Relaxed structures: GaAl6Sb7

One point defect at a time was put into GaAl6Sb7: Sb vacancy (site 2 of 7); Ga-on-Sb antisite (site 2 of 7). The perfect cell has 42 atoms. Its lattice was held, and the atoms relaxed.

GaAl6Sb7 (R3m), relaxed in r2SCAN+rVV10 (our DFT code):
{"group": "R3m", "cell": {"a": 4.35, "c": 74.55}, "sites": [["Al", "3a", 0, 0, 0.0001], ["Al", "3a", 0, 0, 0.2857], ["Al", "3a", 0, 0, 0.4288], ["Al", "3a", 0, 0, 0.5713], ["Al", "3a", 0, 0, 0.7144], ["Al", "3a", 0, 0, 0.857], ["Ga", "3a", 0, 0, 0.1428], ["Sb", "3a", 0, 0, 0.1073], ["Sb", "3a", 0, 0, 0.2499], ["Sb", "3a", 0, 0, 0.3931], ["Sb", "3a", 0, 0, 0.5356], ["Sb", "3a", 0, 0, 0.6787], ["Sb", "3a", 0, 0, 0.8212], ["Sb", "3a", 0, 0, 0.9643]]}

A neutral Sb vacancy (site 2 of 7) in GaAl6Sb7 (R3m), 42-atom cell, spin-polarized, relaxed in r2SCAN (VASP) (doubtful):
41
Lattice="-6.553 -3.7833 0 -6.553 3.7833 0 2.1843 -1.2611 -24.9544" pbc="T T T"
Sb -4.259 2.459 -22.39
Sb -6.486 -1.309 -22.345
Sb -2.109 -1.295 -22.345
Al 0.091 -0.053 -21.451
Al -8.669 -0.04 -21.43
Al -4.3 -0.039 -21.43
Sb -8.724 -0.007 -18.732
Sb -4.356 -0.008 -18.732
Sb 0.021 -0.012 -18.743
Al -4.361 -2.526 -17.813
Al -6.545 1.257 -17.813
Al -2.176 1.256 -17.812
Sb -4.417 -2.489 -15.115
Sb -6.606 1.286 -15.115
Sb -2.244 1.296 -15.103
Al -6.608 -1.234 -14.192
Al -2.235 -1.227 -14.192
Al -4.445 2.567 -14.182
Sb -6.654 -1.198 -11.494
Sb -2.29 -1.205 -11.494
Sb -4.531 2.616 -11.48
Ga -8.862 0.034 -10.627
Ga -4.46 0.091 -10.627
Ga -0.182 0.105 -10.489
Sb -8.94 0.053 -7.96
Sb -4.516 0.149 -7.96
Sb -0.315 0.182 -7.761
Al -4.546 -2.392 -7.142
Al -6.755 1.35 -7.142
Al -2.547 1.471 -6.629
Sb -4.251 -2.597 -4.499
Sb -6.43 1.197 -4.499
Al -3.87 2.234 -4.124
Al -6.434 -1.34 -3.573
Al -2.057 -1.325 -3.573
Sb -4.142 2.391 -1.256
Sb -6.42 -1.352 -0.917
Sb -8.592 2.452 -0.917
Al -6.318 3.648 -0.155
Al -8.644 -0.117 -0.088
Al -4.221 -0.023 -0.088

A neutral Sb vacancy (site 2 of 7) in GaAl6Sb7 (R3m), 42-atom cell, spin-polarized, relaxed in PBEsol (our DFT code) (doubtful):
41
Lattice="-6.5258 -3.7677 0 -6.5258 3.7677 0 2.1753 -1.2559 -24.8464" pbc="T T T"
Sb -2.183 -1.267 -22.31
Sb -6.52 -1.244 -22.31
Sb -4.324 2.497 -22.307
Al -8.694 -0.005 -21.362
Al -4.343 -0.004 -21.362
Al 0.007 -0.004 -21.409
Sb -8.701 -0.003 -18.662
Sb -4.348 0.001 -18.662
Sb -0.004 0.002 -18.694
Al -4.356 -2.514 -17.748
Al -6.527 1.262 -17.748
Al -2.172 1.254 -17.724
Sb -4.36 -2.508 -15.048
Sb -6.534 1.262 -15.048
Sb -2.185 1.261 -15.01
Al -2.183 -1.264 -14.102
Al -6.523 -1.245 -14.102
Al -4.373 2.525 -14.099
Sb -2.192 -1.284 -11.399
Sb -6.51 -1.227 -11.399
Sb -4.411 2.547 -11.397
Ga -8.719 -0.06 -10.482
Ga -4.307 0.045 -10.482
Ga -0.08 0.046 -10.452
Sb -8.749 -0.101 -7.802
Sb -4.287 0.092 -7.802
Sb -0.171 0.099 -7.759
Al -4.392 -2.482 -7.086
Al -6.573 1.277 -7.086
Al -2.261 1.306 -6.33
Sb -4.291 -2.511 -4.445
Sb -6.497 1.204 -4.445
Al -4.018 2.32 -3.914
Al -6.728 -1.463 -3.793
Al -2.097 -0.977 -3.793
Sb -4.277 2.469 -1.168
Sb -6.544 -1.3 -1.087
Sb -2.146 -1.218 -1.087
Al -8.69 -0.006 -0.172
Al -4.34 -0.007 -0.172
Al -6.468 3.734 -0.165

A neutral Sb vacancy (site 2 of 7) in GaAl6Sb7 (R3m), 42-atom cell, spin-polarized, relaxed in r2SCAN+rVV10 (our DFT code):
41
Lattice="-6.5251 -3.7673 0 -6.5251 3.7673 0 2.175 -1.2558 -24.85" pbc="T T T"
Sb -6.461 -1.3 -22.257
Sb -2.105 -1.289 -22.257
Sb -4.243 2.45 -22.3
Al 0.088 -0.051 -21.367
Al -8.634 -0.038 -21.342
Al -4.284 -0.038 -21.342
Sb -8.687 -0.007 -18.655
Sb -4.338 -0.008 -18.655
Sb 0.02 -0.011 -18.668
Al -4.343 -2.516 -17.738
Al -6.517 1.252 -17.738
Al -2.166 1.25 -17.736
Sb -4.396 -2.48 -15.051
Sb -6.576 1.28 -15.051
Sb -2.233 1.289 -15.037
Al -6.577 -1.23 -14.128
Al -2.223 -1.224 -14.128
Al -4.425 2.555 -14.118
Sb -6.621 -1.193 -11.44
Sb -2.277 -1.204 -11.44
Sb -4.511 2.604 -11.426
Ga -8.82 0.029 -10.576
Ga -4.435 0.09 -10.576
Ga -0.179 0.104 -10.442
Sb -8.895 0.043 -7.921
Sb -4.485 0.147 -7.921
Sb -0.308 0.178 -7.728
Al -4.52 -2.386 -7.111
Al -6.719 1.34 -7.111
Al -2.52 1.455 -6.585
Sb -4.234 -2.581 -4.474
Sb -6.407 1.19 -4.474
Al -3.848 2.222 -4.096
Al -6.444 -1.356 -3.576
Al -2.048 -1.276 -3.576
Sb -4.13 2.384 -1.254
Sb -6.4 -1.346 -0.925
Sb -8.559 2.448 -0.925
Al -6.297 3.636 -0.158
Al -8.611 -0.111 -0.095
Al -4.209 -0.022 -0.095

A neutral Ga-on-Sb antisite (site 2 of 7) in GaAl6Sb7 (R3m), 42-atom cell, relaxed in r2SCAN (our DFT code):
42
Lattice="-6.547 -3.7799 0 -6.547 3.7799 0 2.1823 -1.26 -24.9335" pbc="T T T"
Sb -6.548 -1.256 -22.287
Sb -2.186 -1.261 -22.287
Sb -4.364 2.519 -22.286
Al -8.73 0 -21.391
Al -4.365 0.001 -21.391
Al -0.002 0.001 -21.398
Sb -8.73 0 -18.701
Sb -4.365 0.001 -18.701
Sb -0.001 0.001 -18.706
Al -4.366 -2.52 -17.805
Al -6.548 1.261 -17.805
Al -2.183 1.26 -17.803
Sb -4.365 -2.52 -15.117
Sb -6.547 1.261 -15.117
Sb -2.182 1.26 -15.114
Al -6.545 -1.259 -14.216
Al -2.182 -1.262 -14.216
Al -4.366 2.521 -14.216
Sb -6.547 -1.26 -11.533
Sb -2.182 -1.26 -11.533
Sb -4.363 2.519 -11.533
Ga -8.729 -0.006 -10.644
Ga -4.359 0.002 -10.644
Ga -0.004 0.002 -10.646
Sb -8.727 -0.019 -7.982
Sb -4.347 0.008 -7.982
Sb -0.014 0.008 -7.983
Al -4.363 -2.521 -7.11
Al -6.545 1.259 -7.11
Al -2.18 1.259 -7.004
Ga -2.185 1.261 -4.463
Sb -4.364 -2.52 -4.436
Sb -6.547 1.259 -4.436
Al -6.664 -1.33 -3.648
Al -2.18 -1.124 -3.648
Al -4.246 2.452 -3.647
Sb -6.551 -1.261 -0.941
Sb -2.184 -1.256 -0.941
Sb -4.364 2.519 -0.938
Al -8.73 -0.003 -0.048
Al -4.362 0.002 -0.048
Al -0.006 0.003 -0.047

A neutral Ga-on-Sb antisite (site 2 of 7) in GaAl6Sb7 (R3m), 42-atom cell, relaxed in PBEsol (our DFT code):
42
Lattice="-6.5258 -3.7677 0 -6.5258 3.7677 0 2.1753 -1.2559 -24.8464" pbc="T T T"
Sb -6.528 -1.252 -22.215
Sb -2.18 -1.256 -22.215
Sb -4.351 2.512 -22.215
Al -8.703 0.001 -21.321
Al -4.352 0.001 -21.321
Al -0.002 0.001 -21.328
Sb -8.702 0 -18.637
Sb -4.351 0.001 -18.637
Sb -0.001 0.001 -18.643
Al -4.351 -2.512 -17.743
Al -6.526 1.257 -17.743
Al -2.175 1.256 -17.74
Sb -4.351 -2.513 -15.062
Sb -6.525 1.256 -15.062
Sb -2.174 1.255 -15.058
Al -6.523 -1.255 -14.161
Al -2.175 -1.258 -14.161
Al -4.351 2.512 -14.162
Sb -6.525 -1.257 -11.485
Sb -2.174 -1.256 -11.485
Sb -4.347 2.51 -11.485
Ga -8.699 -0.006 -10.602
Ga -4.344 0.001 -10.602
Ga -0.002 0.001 -10.604
Sb -0.016 0.009 -7.95
Sb -8.698 -0.023 -7.949
Sb -4.329 0.009 -7.949
Al -4.348 -2.514 -7.078
Al -6.523 1.254 -7.078
Al -2.172 1.254 -6.965
Sb -4.35 -2.511 -4.41
Sb -6.526 1.255 -4.41
Ga -2.179 1.258 -4.436
Al -6.645 -1.327 -3.649
Al -2.173 -1.117 -3.649
Al -4.23 2.442 -3.648
Sb -6.529 -1.255 -0.949
Sb -2.178 -1.253 -0.949
Sb -4.353 2.513 -0.946
Al -8.703 -0.004 -0.057
Al -4.348 0.004 -0.057
Al -0.008 0.005 -0.056

A neutral Ga-on-Sb antisite (site 2 of 7) in GaAl6Sb7 (R3m), 42-atom cell, relaxed in r2SCAN+rVV10 (our DFT code):
42
Lattice="-6.5251 -3.7673 0 -6.5251 3.7673 0 2.175 -1.2558 -24.85" pbc="T T T"
Sb -6.527 -1.252 -22.214
Sb -2.179 -1.256 -22.214
Sb -4.349 2.511 -22.214
Al -8.701 0 -21.32
Al -4.351 0.001 -21.32
Al -0.001 0.001 -21.328
Sb -8.701 0 -18.638
Sb -4.35 0.001 -18.638
Sb -0.001 0.001 -18.643
Al -4.351 -2.511 -17.744
Al -6.526 1.257 -17.744
Al -2.175 1.256 -17.742
Sb -4.351 -2.512 -15.064
Sb -6.525 1.257 -15.064
Sb -2.175 1.255 -15.06
Al -6.524 -1.255 -14.165
Al -2.175 -1.258 -14.165
Al -4.351 2.512 -14.165
Sb -6.525 -1.256 -11.49
Sb -2.175 -1.256 -11.49
Sb -4.349 2.511 -11.49
Ga -8.699 -0.006 -10.608
Ga -4.344 0.002 -10.608
Ga -0.004 0.002 -10.609
Sb -8.699 -0.02 -7.957
Sb -4.332 0.009 -7.957
Sb -0.017 0.01 -7.956
Al -4.349 -2.512 -7.087
Al -6.524 1.255 -7.087
Al -2.175 1.256 -6.976
Sb -4.349 -2.511 -4.42
Sb -6.525 1.254 -4.42
Ga -2.175 1.256 -4.446
Al -6.642 -1.326 -3.64
Al -2.172 -1.119 -3.64
Al -4.23 2.442 -3.641
Sb -6.528 -1.257 -0.941
Sb -2.176 -1.253 -0.941
Sb -4.349 2.511 -0.94
Al -8.701 -0.004 -0.051
Al -4.347 0.002 -0.051
Al -0.005 0.003 -0.05
